TaCoGe (P63mc)

This crystal was modelled from NbCoGe (P63mc) by replacing Nb by Ta.

The geometry is from PBEsol (our DFT code, 420 eV cutoff) under symmetry constraints. Values from the hybrid HSE06 (our DFT code) follow a separate relaxation.

Computing times, on virtual CPUs of a shared AMD EPYC server
Method | k-points | One run
PBEsol (our DFT code) | 12×12×7 | 40 s on 1 CPU
r2SCAN (our DFT code) | 12×12×7 | 50 s on 1 CPU
HSE06 (our DFT code) | 10×10×6 | 45 s on 8 CPUs
HSE12s+SOC (our DFT code) | 10×10×6 | 4.5 min on 16 CPUs
PBEsol+DMFT (w2dynamics) | 16×16×10 | not given
One run is the wall time to compute the 6-atom cell from scratch, at fixed geometry with those k-points, plus any analysis of its bands, orbitals and charges, which differs between methods. DMFT's k-points and times are for primitive cells, which can have fewer atoms, and one run covers its bands and all the iterations of its loop.

The properties listed below are for a state with no moment on Co. The plasma energy is the unscreened one, from the bands' slopes on the Fermi surface, which was sampled on a fine grid of its own, and not on the k-mesh. It is not the plasmon's energy, which is shifted by transitions between bands. Among metals that have been measured, Drude fits to optical data mostly come within 10% of such values for simple and noble metals. They are up to about 40% lower for transition metals and their compounds, and lower still for strongly correlated ones. The mean over directions is a root mean square, and can be far from the value in any one direction: here the values in the basal plane and along c differ by a factor of up to 1.5. Spin-orbit coupling can matter with Ta: in tests on metals with 5d elements, it lowered the plasma energy by 5% typically and 17% at most. The product ρλ of resistivity and mean free path follows from the Fermi surface alone, which was sampled on a fine grid of its own, and not on the k-mesh. It assumes one mean free path λ for all electrons, and gives neither ρ nor λ by itself. The smaller it is, the less resistivity a thin film's or wire's surfaces add. As a guide to real films it is rough: among metals that have been measured, fits to resistivity against thickness match it for some, and are larger for most, at times tenfold. The mean over directions is a harmonic one. Spin-orbit coupling can matter with Ta: in tests on W and Pt, it raised ρλ by 10 to 25%. HSE06 tends to make a metal's bands too wide and its moments too large, so a GGA is often nearer to measurement.

Hexagonal, P63mc (No. 186), with a = 4.005 Å, c = 6.104 Å
Co 2b (1/3, 2/3, 0.151)
Ge 2b (2/3, 1/3, 0.254)
Ta 2a (0, 0, 0.499)

Method | Formation energy (eV/atom) | Volume per atom (Å³) | Drude plasma energy (mean over directions), in eV | Resistivity times mean free path, ρλ (mean over directions), in 10⁻¹⁶ Ω m²
PBEsol | −0.464 | 14.13 | 1.54 | 50.8
HSE06 | −0.279 | 14.20 | n/a | n/a

It has no band gap in PBEsol, and the states at the Fermi level are mainly Co d and Ta d. It has none in HSE06 or HSE12s+SOC either. With a finer grid through the Fermi surface, PBEsol gives a Drude plasma energy (mean over directions) of 1.58 eV. SOGGA11 in the program VASP disagrees on the volume per atom, giving 15.25 Å³. Dynamical mean-field theory (PBEsol+DMFT in w2dynamics; U = 7.3 eV and J = 0.88 eV on Co d) describes the paramagnet at 600 K. Such results depend on U and J. The paramagnet is a Fermi liquid. It has a mass enhancement of 1.2 and no large unscreened d moment.

At 0 K, PBEsol finds no imaginary vibration in a supercell of 192 atoms.